Relaxed structures: La2CoNiSe6

Shear strain was applied to La2CoNiSe6 between [1-100] and [0001]. The strain is the decrease of the right angle between them, in hundredths of a radian. Only the atoms relaxed in the strained cells.

La2CoNiSe6 (R-3), +1.5% shear strain between [1-100] and [0001], spin-polarized, relaxed in PBE (VASP):
{"group": "P-1", "cell": {"a": 6.292, "b": 6.363, "c": 6.363, "alpha": 69.4, "beta": 69.84, "gamma": 69.84}, "sites": [["Co", "1a", 0, 0, 0], ["La", "2i", 0.2505, 0.2498, 0.2508], ["Ni", "1h", 0.5, 0.5, 0.5], ["Se", "2i", 0.1615, 0.3326, 0.7546], ["Se", "2i", 0.2456, 0.8366, 0.6682], ["Se", "2i", 0.3349, 0.754, 0.1639]]}

La2CoNiSe6 (R-3), +3% shear strain between [1-100] and [0001], spin-polarized, relaxed in PBE (VASP):
{"group": "P-1", "cell": {"a": 6.245, "b": 6.387, "c": 6.387, "alpha": 69.1, "beta": 69.99, "gamma": 69.99}, "sites": [["Co", "1a", 0, 0, 0], ["La", "2i", 0.2506, 0.2493, 0.2512], ["Ni", "1h", 0.5, 0.5, 0.5], ["Se", "2i", 0.1602, 0.3321, 0.7548], ["Se", "2i", 0.2455, 0.8362, 0.6695], ["Se", "2i", 0.3367, 0.7537, 0.1647]]}

La2CoNiSe6 (R-3), +4.5% shear strain between [1-100] and [0001], spin-polarized, relaxed in PBE (VASP):
{"group": "P-1", "cell": {"a": 6.198, "b": 6.411, "c": 6.411, "alpha": 68.81, "beta": 70.13, "gamma": 70.13}, "sites": [["Co", "1a", 0, 0, 0], ["La", "2i", 0.2506, 0.2489, 0.2514], ["Ni", "1h", 0.5, 0.5, 0.5], ["Se", "2i", 0.1589, 0.3316, 0.755], ["Se", "2i", 0.2454, 0.8359, 0.6707], ["Se", "2i", 0.3385, 0.7535, 0.1655]]}
